Relaxed structures: ZrSiO4

In ZrSiO4, one Zr atom in 4 was replaced by Ti, Sb or La. All runs used one cell of 24 atoms, in which the atoms and the lattice relaxed.

ZrSiO4 (I41/a), relaxed in r2SCAN+D3(BJ):
{"group": "I4_1/a", "origin": 2, "cell": {"a": 4.729, "c": 10.496}, "sites": [["O", "16f", 0.1569, 0.4913, 0.2974], ["Si", "4b", 0, 0.25, 0.625], ["Zr", "4a", 0, 0.25, 0.125]]}

Ti substituting for Zr in ZrSiO4 (I41/a), 1 in 4, relaxed in r2SCAN:
24
Lattice="-2.347 -2.3475 -5.234 2.347 2.3475 -5.234 4.6945 -4.6956 0" pbc="T T T"
O 3.588 -3.073 -9.64
O 1.155 -1.58 -9.65
Zr 0 -2.348 -7.847
Si 2.347 0 -7.839
O 3.14 -3.444 -7.099
O 1.595 -1.208 -7.022
O 0.776 -3.492 -6.058
O 5.411 -3.468 -6.052
O -0.775 -1.203 -6.058
O 3.977 -1.228 -6.052
Si 0.016 -4.697 -5.233
Si 4.679 -4.694 -5.233
Zr 2.378 -2.351 -5.236
Zr 7.01 -2.344 -5.236
O 3.454 -3.97 -4.406
O 1.192 -0.768 -4.416
O 1.256 -3.136 -3.369
O 5.898 -3.106 -3.446
O -1.255 -1.559 -3.369
O 3.491 -1.59 -3.446
Ti 2.347 -4.695 -2.628
Si 4.694 -2.348 -2.628
O 3.901 -3.6 -1.865
O 0.752 -1.139 -1.788

Ti substituting for Zr in ZrSiO4 (I41/a), 1 in 4, relaxed in PBEsol:
24
Lattice="-2.3457 -2.3459 -5.1969 2.3457 2.3459 -5.1969 4.6924 -4.6928 0" pbc="T T T"
O 3.591 -3.079 -9.559
O 1.153 -1.569 -9.571
Zr 0 -2.346 -7.792
Si 2.346 0 -7.788
O 3.147 -3.437 -7.036
O 1.586 -1.21 -6.962
O 0.785 -3.49 -6.027
O 5.417 -3.459 -6.022
O -0.784 -1.202 -6.027
O 3.968 -1.234 -6.022
Si 0.016 -4.697 -5.195
Si 4.676 -4.688 -5.195
Zr 2.375 -2.351 -5.198
Zr 7.009 -2.343 -5.198
O 3.447 -3.96 -4.362
O 1.193 -0.777 -4.374
O 1.261 -3.141 -3.357
O 5.896 -3.114 -3.432
O -1.26 -1.551 -3.357
O 3.488 -1.579 -3.432
Ti 2.346 -4.693 -2.607
Si 4.692 -2.347 -2.604
O 3.892 -3.602 -1.839
O 0.76 -1.136 -1.765

Ti substituting for Zr in ZrSiO4 (I41/a), 1 in 4, relaxed in r2SCAN+D3(BJ):
24
Lattice="-2.3424 -2.3428 -5.2114 2.3424 2.3428 -5.2114 4.6855 -4.6863 0" pbc="T T T"
O 3.582 -3.066 -9.593
O 1.153 -1.577 -9.606
Zr 0 -2.343 -7.814
Si 2.343 0 -7.806
O 3.134 -3.437 -7.064
O 1.593 -1.206 -6.988
O 0.774 -3.486 -6.036
O 5.399 -3.46 -6.031
O -0.773 -1.2 -6.036
O 3.972 -1.227 -6.031
Si 0.016 -4.689 -5.21
Si 4.67 -4.683 -5.21
Zr 2.373 -2.347 -5.213
Zr 6.998 -2.339 -5.213
O 3.447 -3.964 -4.382
O 1.189 -0.766 -4.394
O 1.254 -3.129 -3.358
O 5.885 -3.1 -3.435
O -1.253 -1.557 -3.358
O 3.485 -1.587 -3.435
Ti 2.343 -4.686 -2.615
Si 4.685 -2.343 -2.615
O 3.895 -3.592 -1.853
O 0.75 -1.137 -1.777

Sb substituting for Zr in ZrSiO4 (I41/a), 1 in 4, spin-polarized, relaxed in r2SCAN:
24
Lattice="-2.3714 -2.373 -5.3214 2.3714 2.373 -5.3214 4.7433 -4.7467 0" pbc="T T T"
O 3.59 -3.136 -9.845
O 1.143 -1.627 -9.818
Si 2.372 0 -7.975
O 1.629 -1.23 -7.169
O 3.098 -3.527 -7.138
O 0.739 -3.51 -6.142
O 5.515 -3.538 -6.118
O -0.738 -1.236 -6.142
O 3.972 -1.209 -6.118
Si -0.001 -4.734 -5.321
Zr 2.37 -2.366 -5.323
Si 0.002 -0.013 -5.321
Zr 2.373 2.365 -5.323
O 3.525 -3.984 -4.524
O 1.228 -0.746 -4.496
O 1.214 -3.103 -3.509
O 5.978 -3.113 -3.47
O -1.214 -1.644 -3.509
O 3.509 -1.634 -3.47
Sb 2.372 -4.747 -2.672
Si 4.743 -2.373 -2.667
Zr 2.372 0 -2.66
O 4.017 -3.593 -1.817
O 0.743 -1.143 -1.848

Sb substituting for Zr in ZrSiO4 (I41/a), 1 in 4, spin-polarized, relaxed in PBEsol (doubtful):
24
Lattice="-2.3717 -2.3718 -5.2901 2.3717 2.3718 -5.2901 4.7452 -4.7453 0" pbc="T T T"
O 3.59 -3.15 -9.781
O 1.137 -1.621 -9.75
Si 2.372 0 -7.924
O 3.103 -3.529 -7.081
O 1.62 -1.236 -7.117
O 0.745 -3.502 -6.114
O 5.531 -3.539 -6.092
O -0.744 -1.243 -6.114
O 3.958 -1.207 -6.092
Si -0.001 -4.73 -5.289
Zr 2.367 -2.365 -5.291
Si 0.002 -0.015 -5.289
Zr 2.378 2.364 -5.291
O 3.528 -3.968 -4.491
O 1.235 -0.752 -4.46
O 1.211 -3.108 -3.505
O 5.987 -3.12 -3.459
O -1.21 -1.636 -3.505
O 3.502 -1.626 -3.459
Sb 2.373 -4.745 -2.651
Si 4.745 -2.373 -2.656
Zr 2.372 0 -2.646
O 4.015 -3.589 -1.791
O 0.752 -1.137 -1.827

Sb substituting for Zr in ZrSiO4 (I41/a), 1 in 4, spin-polarized, relaxed in r2SCAN+D3(BJ):
24
Lattice="-2.3669 -2.3681 -5.299 2.3669 2.3681 -5.299 4.7338 -4.7362 0" pbc="T T T"
O 3.583 -3.129 -9.8
O 1.141 -1.625 -9.773
Si 2.367 0 -7.941
O 3.091 -3.519 -7.105
O 1.626 -1.228 -7.135
O 0.737 -3.503 -6.119
O 5.502 -3.529 -6.097
O -0.737 -1.233 -6.119
O 3.966 -1.207 -6.097
Si -0.001 -4.724 -5.299
Zr 2.365 -2.361 -5.3
Si 0.001 -0.012 -5.299
Zr 2.369 2.361 -5.3
O 3.518 -3.976 -4.501
O 1.226 -0.743 -4.474
O 1.212 -3.096 -3.497
O 5.966 -3.106 -3.459
O -1.212 -1.64 -3.497
O 3.502 -1.631 -3.459
Sb 2.367 -4.736 -2.657
Si 4.734 -2.368 -2.656
Zr 2.367 0 -2.649
O 4.009 -3.585 -1.806
O 0.741 -1.14 -1.836

La substituting for Zr in ZrSiO4 (I41/a), 1 in 4, spin-polarized, relaxed in r2SCAN:
24
Lattice="-2.3999 -2.3849 -5.484 2.3999 2.3849 -5.484 4.8267 -4.7968 0" pbc="T T T"
O 3.572 -3.195 -10.205
O 1.097 -1.69 -10.124
Zr 0.007 -2.392 -8.206
La 4.82 -2.405 -8.211
Si 2.42 -4.79 -8.145
O 1.689 -1.252 -7.492
O 3.042 -3.607 -7.215
O 0.651 -3.537 -6.315
O -0.637 -1.246 -6.315
O 5.705 -3.608 -6.233
O 3.935 -1.202 -6.233
Zr 2.421 -7.114 -5.496
Zr 2.419 -2.466 -5.496
Si 0.055 -0.001 -5.479
Si 4.758 -0.012 -5.479
O 3.668 -4 -4.721
O 1.316 -0.709 -4.64
O 1.174 -3.042 -3.779
O -1.16 -1.741 -3.779
O 6.088 -3.104 -3.481
O 3.551 -1.706 -3.481
Si 0.007 -2.392 -2.837
O 0.725 -1.146 -2.008
O 4.198 -3.588 -1.731

La substituting for Zr in ZrSiO4 (I41/a), 1 in 4, spin-polarized, relaxed in PBEsol:
24
Lattice="-2.4007 -2.3853 -5.4236 2.4007 2.3853 -5.4236 4.8198 -4.789 0" pbc="T T T"
O 3.569 -3.204 -10.081
O 1.1 -1.671 -9.997
Si 2.414 -4.784 -8.075
Zr 0.005 -2.39 -8.13
La 4.815 -2.399 -8.121
O 1.675 -1.257 -7.381
O 3.041 -3.598 -7.139
O 0.663 -3.523 -6.26
O -0.654 -1.256 -6.26
O 5.702 -3.606 -6.181
O 3.928 -1.192 -6.181
Zr 2.418 -7.129 -5.431
Zr 2.411 -2.44 -5.431
Si 0.055 -0.009 -5.413
Si 4.756 0 -5.413
O 3.66 -3.979 -4.658
O 1.31 -0.723 -4.573
O 1.171 -3.058 -3.734
O -1.162 -1.722 -3.734
O 6.093 -3.103 -3.469
O 3.537 -1.695 -3.469
Si 0.005 -2.39 -2.788
O 0.735 -1.138 -1.957
O 4.188 -3.586 -1.715

La substituting for Zr in ZrSiO4 (I41/a), 1 in 4, spin-polarized, relaxed in r2SCAN+D3(BJ):
24
Lattice="-2.3965 -2.3803 -5.4561 2.3965 2.3803 -5.4561 4.8189 -4.7865 0" pbc="T T T"
O 3.566 -3.189 -10.15
O 1.098 -1.685 -10.067
Zr 0.006 -2.387 -8.166
La 4.812 -2.4 -8.17
Si 2.416 -4.78 -8.11
O 1.686 -1.251 -7.443
O 3.036 -3.599 -7.18
O 0.651 -3.528 -6.287
O -0.638 -1.246 -6.287
O 5.695 -3.604 -6.207
O 3.93 -1.195 -6.207
Zr 2.418 -7.106 -5.468
Zr 2.414 -2.454 -5.468
Si 0.054 -0.004 -5.45
Si 4.752 -0.009 -5.45
O 3.663 -3.991 -4.694
O 1.312 -0.708 -4.611
O 1.17 -3.037 -3.758
O -1.157 -1.737 -3.758
O 6.082 -3.096 -3.472
O 3.543 -1.704 -3.472
Si 0.006 -2.387 -2.815
O 0.723 -1.142 -1.987
O 4.193 -3.58 -1.724
